Relaxed structures: InGa3Al4N8

A uniaxial stress strained InGa3Al4N8 along [0001]. Positive strain is tensile. Indices refer to the conventional cell of the ordered crystal (P3m1). The atoms and the rest of the lattice relaxed, so that the only stress is the imposed one.

InGa3Al4N8 (P3m1), relaxed in HSE06 (VASP):
{"group": "P3m1", "cell": {"a": 3.181, "c": 20.723}, "sites": [["Al", "1b", "1/3", "2/3", 0.0082], ["Al", "1b", "1/3", "2/3", 0.2523], ["Al", "1b", "1/3", "2/3", 0.4965], ["Al", "1b", "1/3", "2/3", 0.7408], ["Ga", "1a", 0, 0, 0.1299], ["Ga", "1a", 0, 0, 0.3741], ["Ga", "1a", 0, 0, 0.6184], ["In", "1a", 0, 0, 0.8736], ["N", "1a", 0, 0, 0.0356], ["N", "1a", 0, 0, 0.2798], ["N", "1a", 0, 0, 0.5241], ["N", "1a", 0, 0, 0.7683], ["N", "1b", "1/3", "2/3", 0.1613], ["N", "1b", "1/3", "2/3", 0.4055], ["N", "1b", "1/3", "2/3", 0.6498], ["N", "1b", "1/3", "2/3", 0.9181]]}

InGa3Al4N8 (P3m1), relaxed in PBEsol (VASP):
{"group": "P3m1", "cell": {"a": 3.183, "c": 20.771}, "sites": [["Al", "1b", "1/3", "2/3", 0.0084], ["Al", "1b", "1/3", "2/3", 0.2525], ["Al", "1b", "1/3", "2/3", 0.4967], ["Al", "1b", "1/3", "2/3", 0.7409], ["Ga", "1a", 0, 0, 0.1299], ["Ga", "1a", 0, 0, 0.374], ["Ga", "1a", 0, 0, 0.6183], ["In", "1a", 0, 0, 0.8732], ["N", "1a", 0, 0, 0.0358], ["N", "1a", 0, 0, 0.2799], ["N", "1a", 0, 0, 0.5241], ["N", "1a", 0, 0, 0.7681], ["N", "1b", "1/3", "2/3", 0.1613], ["N", "1b", "1/3", "2/3", 0.4055], ["N", "1b", "1/3", "2/3", 0.6496], ["N", "1b", "1/3", "2/3", 0.9183]]}

InGa3Al4N8 (P3m1), +0.75% uniaxial strain along [0001], relaxed in HSE06 (VASP):
{"group": "P3m1", "cell": {"a": 3.174, "c": 20.876}, "sites": [["Al", "1b", "1/3", "2/3", 0.0079], ["Al", "1b", "1/3", "2/3", 0.2521], ["Al", "1b", "1/3", "2/3", 0.4964], ["Al", "1b", "1/3", "2/3", 0.7407], ["Ga", "1a", 0, 0, 0.1297], ["Ga", "1a", 0, 0, 0.374], ["Ga", "1a", 0, 0, 0.6183], ["In", "1a", 0, 0, 0.8734], ["N", "1a", 0, 0, 0.0357], ["N", "1a", 0, 0, 0.28], ["N", "1a", 0, 0, 0.5243], ["N", "1a", 0, 0, 0.7685], ["N", "1b", "1/3", "2/3", 0.1614], ["N", "1b", "1/3", "2/3", 0.4057], ["N", "1b", "1/3", "2/3", 0.65], ["N", "1b", "1/3", "2/3", 0.9182]]}

InGa3Al4N8 (P3m1), +0.75% uniaxial strain along [0001], relaxed in PBEsol (VASP):
{"group": "P3m1", "cell": {"a": 3.179, "c": 20.927}, "sites": [["Al", "1b", "1/3", "2/3", 0.0082], ["Al", "1b", "1/3", "2/3", 0.2523], ["Al", "1b", "1/3", "2/3", 0.4965], ["Al", "1b", "1/3", "2/3", 0.7407], ["Ga", "1a", 0, 0, 0.1297], ["Ga", "1a", 0, 0, 0.3739], ["Ga", "1a", 0, 0, 0.6181], ["In", "1a", 0, 0, 0.873], ["N", "1a", 0, 0, 0.0359], ["N", "1a", 0, 0, 0.2801], ["N", "1a", 0, 0, 0.5243], ["N", "1a", 0, 0, 0.7683], ["N", "1b", "1/3", "2/3", 0.1615], ["N", "1b", "1/3", "2/3", 0.4057], ["N", "1b", "1/3", "2/3", 0.6498], ["N", "1b", "1/3", "2/3", 0.9184]]}

InGa3Al4N8 (P3m1), +0.75% uniaxial strain along [0001], relaxed in r2SCAN (VASP):
{"group": "P3m1", "cell": {"a": 3.178, "c": 20.939}, "sites": [["Al", "1b", "1/3", "2/3", 0.0082], ["Al", "1b", "1/3", "2/3", 0.2522], ["Al", "1b", "1/3", "2/3", 0.4963], ["Al", "1b", "1/3", "2/3", 0.7405], ["Ga", "1a", 0, 0, 0.1297], ["Ga", "1a", 0, 0, 0.3738], ["Ga", "1a", 0, 0, 0.618], ["In", "1a", 0, 0, 0.8733], ["N", "1a", 0, 0, 0.0358], ["N", "1a", 0, 0, 0.2799], ["N", "1a", 0, 0, 0.524], ["N", "1a", 0, 0, 0.7681], ["N", "1b", "1/3", "2/3", 0.1618], ["N", "1b", "1/3", "2/3", 0.4059], ["N", "1b", "1/3", "2/3", 0.6501], ["N", "1b", "1/3", "2/3", 0.9188]]}

InGa3Al4N8 (P3m1), +1.5% uniaxial strain along [0001], relaxed in HSE06 (VASP):
{"group": "P3m1", "cell": {"a": 3.172, "c": 21.032}, "sites": [["Al", "1b", "1/3", "2/3", 0.0078], ["Al", "1b", "1/3", "2/3", 0.2519], ["Al", "1b", "1/3", "2/3", 0.4962], ["Al", "1b", "1/3", "2/3", 0.7406], ["Ga", "1a", 0, 0, 0.1295], ["Ga", "1a", 0, 0, 0.3738], ["Ga", "1a", 0, 0, 0.6182], ["In", "1a", 0, 0, 0.8733], ["N", "1a", 0, 0, 0.0359], ["N", "1a", 0, 0, 0.2802], ["N", "1a", 0, 0, 0.5245], ["N", "1a", 0, 0, 0.7686], ["N", "1b", "1/3", "2/3", 0.1616], ["N", "1b", "1/3", "2/3", 0.4059], ["N", "1b", "1/3", "2/3", 0.6502], ["N", "1b", "1/3", "2/3", 0.9183]]}

InGa3Al4N8 (P3m1), +1.5% uniaxial strain along [0001], relaxed in PBEsol (VASP):
{"group": "P3m1", "cell": {"a": 3.174, "c": 21.083}, "sites": [["Al", "1b", "1/3", "2/3", 0.008], ["Al", "1b", "1/3", "2/3", 0.2521], ["Al", "1b", "1/3", "2/3", 0.4963], ["Al", "1b", "1/3", "2/3", 0.7406], ["Ga", "1a", 0, 0, 0.1295], ["Ga", "1a", 0, 0, 0.3737], ["Ga", "1a", 0, 0, 0.6179], ["In", "1a", 0, 0, 0.8729], ["N", "1a", 0, 0, 0.0361], ["N", "1a", 0, 0, 0.2803], ["N", "1a", 0, 0, 0.5245], ["N", "1a", 0, 0, 0.7684], ["N", "1b", "1/3", "2/3", 0.1617], ["N", "1b", "1/3", "2/3", 0.4058], ["N", "1b", "1/3", "2/3", 0.65], ["N", "1b", "1/3", "2/3", 0.9186]]}

InGa3Al4N8 (P3m1), +1.5% uniaxial strain along [0001], relaxed in r2SCAN (VASP):
{"group": "P3m1", "cell": {"a": 3.174, "c": 21.095}, "sites": [["Al", "1b", "1/3", "2/3", 0.008], ["Al", "1b", "1/3", "2/3", 0.252], ["Al", "1b", "1/3", "2/3", 0.4962], ["Al", "1b", "1/3", "2/3", 0.7405], ["Ga", "1a", 0, 0, 0.1295], ["Ga", "1a", 0, 0, 0.3736], ["Ga", "1a", 0, 0, 0.6178], ["In", "1a", 0, 0, 0.8731], ["N", "1a", 0, 0, 0.0359], ["N", "1a", 0, 0, 0.28], ["N", "1a", 0, 0, 0.5242], ["N", "1a", 0, 0, 0.7683], ["N", "1b", "1/3", "2/3", 0.1619], ["N", "1b", "1/3", "2/3", 0.4061], ["N", "1b", "1/3", "2/3", 0.6503], ["N", "1b", "1/3", "2/3", 0.919]]}

InGa3Al4N8 (P3m1), +2.25% uniaxial strain along [0001], relaxed in HSE06 (VASP):
{"group": "P3m1", "cell": {"a": 3.167, "c": 21.187}, "sites": [["Al", "1b", "1/3", "2/3", 0.0076], ["Al", "1b", "1/3", "2/3", 0.2518], ["Al", "1b", "1/3", "2/3", 0.4961], ["Al", "1b", "1/3", "2/3", 0.7405], ["Ga", "1a", 0, 0, 0.1294], ["Ga", "1a", 0, 0, 0.3737], ["Ga", "1a", 0, 0, 0.618], ["In", "1a", 0, 0, 0.8731], ["N", "1a", 0, 0, 0.036], ["N", "1a", 0, 0, 0.2803], ["N", "1a", 0, 0, 0.5246], ["N", "1a", 0, 0, 0.7688], ["N", "1b", "1/3", "2/3", 0.1618], ["N", "1b", "1/3", "2/3", 0.406], ["N", "1b", "1/3", "2/3", 0.6503], ["N", "1b", "1/3", "2/3", 0.9185]]}

InGa3Al4N8 (P3m1), +2.25% uniaxial strain along [0001], relaxed in PBEsol (VASP):
{"group": "P3m1", "cell": {"a": 3.17, "c": 21.239}, "sites": [["Al", "1b", "1/3", "2/3", 0.0078], ["Al", "1b", "1/3", "2/3", 0.2519], ["Al", "1b", "1/3", "2/3", 0.4962], ["Al", "1b", "1/3", "2/3", 0.7404], ["Ga", "1a", 0, 0, 0.1293], ["Ga", "1a", 0, 0, 0.3735], ["Ga", "1a", 0, 0, 0.6178], ["In", "1a", 0, 0, 0.8727], ["N", "1a", 0, 0, 0.0362], ["N", "1a", 0, 0, 0.2804], ["N", "1a", 0, 0, 0.5247], ["N", "1a", 0, 0, 0.7686], ["N", "1b", "1/3", "2/3", 0.1618], ["N", "1b", "1/3", "2/3", 0.406], ["N", "1b", "1/3", "2/3", 0.6502], ["N", "1b", "1/3", "2/3", 0.9187]]}

InGa3Al4N8 (P3m1), +2.25% uniaxial strain along [0001], relaxed in r2SCAN (VASP):
{"group": "P3m1", "cell": {"a": 3.17, "c": 21.251}, "sites": [["Al", "1b", "1/3", "2/3", 0.0079], ["Al", "1b", "1/3", "2/3", 0.2519], ["Al", "1b", "1/3", "2/3", 0.496], ["Al", "1b", "1/3", "2/3", 0.7403], ["Ga", "1a", 0, 0, 0.1294], ["Ga", "1a", 0, 0, 0.3735], ["Ga", "1a", 0, 0, 0.6177], ["In", "1a", 0, 0, 0.873], ["N", "1a", 0, 0, 0.0361], ["N", "1a", 0, 0, 0.2802], ["N", "1a", 0, 0, 0.5243], ["N", "1a", 0, 0, 0.7684], ["N", "1b", "1/3", "2/3", 0.1621], ["N", "1b", "1/3", "2/3", 0.4062], ["N", "1b", "1/3", "2/3", 0.6504], ["N", "1b", "1/3", "2/3", 0.9191]]}

InGa3Al4N8 (P3m1), +2.25% uniaxial strain along [0001], other dimensions held, relaxed in HSE06 (VASP):
{"group": "P3m1", "cell": {"a": 3.181, "c": 21.187}, "sites": [["Al", "1b", "1/3", "2/3", 0.0076], ["Al", "1b", "1/3", "2/3", 0.2518], ["Al", "1b", "1/3", "2/3", 0.4962], ["Al", "1b", "1/3", "2/3", 0.7405], ["Ga", "1a", 0, 0, 0.1294], ["Ga", "1a", 0, 0, 0.3738], ["Ga", "1a", 0, 0, 0.6181], ["In", "1a", 0, 0, 0.8734], ["N", "1a", 0, 0, 0.0359], ["N", "1a", 0, 0, 0.2802], ["N", "1a", 0, 0, 0.5245], ["N", "1a", 0, 0, 0.7687], ["N", "1b", "1/3", "2/3", 0.1616], ["N", "1b", "1/3", "2/3", 0.4059], ["N", "1b", "1/3", "2/3", 0.6503], ["N", "1b", "1/3", "2/3", 0.9184]]}

InGa3Al4N8 (P3m1), +2.25% uniaxial strain along [0001], other dimensions held, relaxed in PBEsol (VASP):
{"group": "P3m1", "cell": {"a": 3.183, "c": 21.239}, "sites": [["Al", "1b", "1/3", "2/3", 0.0079], ["Al", "1b", "1/3", "2/3", 0.252], ["Al", "1b", "1/3", "2/3", 0.4962], ["Al", "1b", "1/3", "2/3", 0.7405], ["Ga", "1a", 0, 0, 0.1294], ["Ga", "1a", 0, 0, 0.3736], ["Ga", "1a", 0, 0, 0.6179], ["In", "1a", 0, 0, 0.8729], ["N", "1a", 0, 0, 0.0361], ["N", "1a", 0, 0, 0.2803], ["N", "1a", 0, 0, 0.5246], ["N", "1a", 0, 0, 0.7685], ["N", "1b", "1/3", "2/3", 0.1617], ["N", "1b", "1/3", "2/3", 0.4059], ["N", "1b", "1/3", "2/3", 0.6501], ["N", "1b", "1/3", "2/3", 0.9186]]}

InGa3Al4N8 (P3m1), +2.25% uniaxial strain along [0001], other dimensions held, relaxed in r2SCAN (VASP):
{"group": "P3m1", "cell": {"a": 3.183, "c": 21.251}, "sites": [["Al", "1b", "1/3", "2/3", 0.0079], ["Al", "1b", "1/3", "2/3", 0.2519], ["Al", "1b", "1/3", "2/3", 0.4961], ["Al", "1b", "1/3", "2/3", 0.7404], ["Ga", "1a", 0, 0, 0.1294], ["Ga", "1a", 0, 0, 0.3735], ["Ga", "1a", 0, 0, 0.6178], ["In", "1a", 0, 0, 0.8732], ["N", "1a", 0, 0, 0.036], ["N", "1a", 0, 0, 0.2801], ["N", "1a", 0, 0, 0.5243], ["N", "1a", 0, 0, 0.7683], ["N", "1b", "1/3", "2/3", 0.162], ["N", "1b", "1/3", "2/3", 0.4061], ["N", "1b", "1/3", "2/3", 0.6504], ["N", "1b", "1/3", "2/3", 0.919]]}
